Relaxed structures: SnZnSe2

Sheets with different numbers of (0001) layers were taken from layered SnZnSe2, stacked as in the bulk. Indices refer to the conventional cell of the ordered crystal (R3m). Each sheet stands free in vacuum, and its atoms and in-plane lattice relaxed.

SnZnSe2 (R3m), relaxed in PBE+D3(BJ) (GPAW):
{"group": "R3m", "cell": {"a": 3.977, "c": 23.412}, "sites": [["Se", "3a", 0, 0, 0.1641], ["Se", "3a", 0, 0, 0.3735], ["Sn", "3a", 0, 0, 0.8936], ["Zn", "3a", 0, 0, 0.0111]]}

A sheet of SnZnSe2 (R3m), 2 layers, relaxed in PBE+D3(BJ) (GPAW):
8
Lattice="3.9987 0 0 -1.9993 3.463 0 0 0 25.7304" pbc="T T F"
Se 1.999 1.154 6.527
Zn 0 0 7.123
Sn 0 0 9.923
Se 1.999 1.154 11.402
Se 0 2.309 14.379
Zn 1.999 1.154 14.969
Sn 1.999 1.154 17.762
Se 0 2.309 19.242

A sheet of SnZnSe2 (R3m), 4 layers, relaxed in PBE+D3(BJ) (GPAW):
16
Lattice="3.9936 0 0 -1.9968 3.4585 0 0 0 41.3715" pbc="T T F"
Se 1.997 1.153 6.54
Zn 0 0 7.144
Sn 0 0 9.936
Se 1.997 1.153 11.412
Se 0 2.306 14.36
Zn 1.997 1.153 14.984
Sn 1.997 1.153 17.754
Se 0 2.306 19.223
Se 0 0 22.167
Zn 0 2.306 22.796
Sn 0 2.306 25.565
Se 0 0 27.034
Se 1.997 1.153 29.989
Zn 0 0 30.615
Sn 0 0 33.393
Se 1.997 1.153 34.868
